Relaxed structures: WMoS3Se

Biaxial strain was applied to WMoS3Se in the (0001) plane. Positive strain is tensile. The atoms and the rest of the lattice relaxed, so that the only stress is the imposed one.

WMoS3Se (P3m1), -1.6% biaxial strain in the (0001) plane, relaxed in PBE+D3(BJ) (VASP):
{"group": "P3m1", "cell": {"a": 3.132, "c": 24.648}, "sites": [["Mo", "1b", "1/3", "2/3", 0.6238], ["Mo", "1c", "2/3", "1/3", 0.3786], ["S", "1b", "1/3", "2/3", 0.3149], ["S", "1b", "1/3", "2/3", 0.4424], ["S", "1b", "1/3", "2/3", 0.8051], ["S", "1c", "2/3", "1/3", 0.06], ["S", "1c", "2/3", "1/3", 0.5601], ["S", "1c", "2/3", "1/3", 0.6875], ["Se", "1b", "1/3", "2/3", 0.94], ["Se", "1c", "2/3", "1/3", 0.195], ["W", "1b", "1/3", "2/3", 0.1238], ["W", "1c", "2/3", "1/3", 0.8688]]}

WMoS3Se (P3m1), -0.8% biaxial strain in the (0001) plane, relaxed in PBE+D3(BJ) (VASP):
{"group": "P3m1", "cell": {"a": 3.157, "c": 24.58}, "sites": [["Mo", "1b", "1/3", "2/3", 0.6238], ["Mo", "1c", "2/3", "1/3", 0.3786], ["S", "1b", "1/3", "2/3", 0.3151], ["S", "1b", "1/3", "2/3", 0.4422], ["S", "1b", "1/3", "2/3", 0.8053], ["S", "1c", "2/3", "1/3", 0.0602], ["S", "1c", "2/3", "1/3", 0.5603], ["S", "1c", "2/3", "1/3", 0.6874], ["Se", "1b", "1/3", "2/3", 0.9398], ["Se", "1c", "2/3", "1/3", 0.1948], ["W", "1b", "1/3", "2/3", 0.1238], ["W", "1c", "2/3", "1/3", 0.8688]]}

WMoS3Se (P3m1), +0.8% biaxial strain in the (0001) plane, relaxed in PBE+D3(BJ) (VASP):
{"group": "P3m1", "cell": {"a": 3.208, "c": 24.443}, "sites": [["Mo", "1b", "1/3", "2/3", 0.6238], ["Mo", "1c", "2/3", "1/3", 0.3785], ["S", "1b", "1/3", "2/3", 0.3153], ["S", "1b", "1/3", "2/3", 0.4418], ["S", "1b", "1/3", "2/3", 0.8058], ["S", "1c", "2/3", "1/3", 0.0606], ["S", "1c", "2/3", "1/3", 0.5606], ["S", "1c", "2/3", "1/3", 0.6871], ["Se", "1b", "1/3", "2/3", 0.9394], ["Se", "1c", "2/3", "1/3", 0.1943], ["W", "1b", "1/3", "2/3", 0.1238], ["W", "1c", "2/3", "1/3", 0.8689]]}

WMoS3Se (P3m1), +1.6% biaxial strain in the (0001) plane, relaxed in PBE+D3(BJ) (VASP):
{"group": "P3m1", "cell": {"a": 3.234, "c": 24.378}, "sites": [["Mo", "1b", "1/3", "2/3", 0.6238], ["Mo", "1c", "2/3", "1/3", 0.3785], ["S", "1b", "1/3", "2/3", 0.3155], ["S", "1b", "1/3", "2/3", 0.4416], ["S", "1b", "1/3", "2/3", 0.806], ["S", "1c", "2/3", "1/3", 0.0609], ["S", "1c", "2/3", "1/3", 0.5608], ["S", "1c", "2/3", "1/3", 0.6869], ["Se", "1b", "1/3", "2/3", 0.9392], ["Se", "1c", "2/3", "1/3", 0.1941], ["W", "1b", "1/3", "2/3", 0.1238], ["W", "1c", "2/3", "1/3", 0.8689]]}

WMoS3Se (P3m1), +1.6% biaxial strain in the (0001) plane, other dimensions held, relaxed in PBE+D3(BJ) (VASP):
{"group": "P3m1", "cell": {"a": 3.234, "c": 24.552}, "sites": [["Mo", "1b", "1/3", "2/3", 0.6238], ["Mo", "1c", "2/3", "1/3", 0.3785], ["S", "1b", "1/3", "2/3", 0.3158], ["S", "1b", "1/3", "2/3", 0.4412], ["S", "1b", "1/3", "2/3", 0.8064], ["S", "1c", "2/3", "1/3", 0.0612], ["S", "1c", "2/3", "1/3", 0.5612], ["S", "1c", "2/3", "1/3", 0.6865], ["Se", "1b", "1/3", "2/3", 0.9388], ["Se", "1c", "2/3", "1/3", 0.1937], ["W", "1b", "1/3", "2/3", 0.1238], ["W", "1c", "2/3", "1/3", 0.869]]}
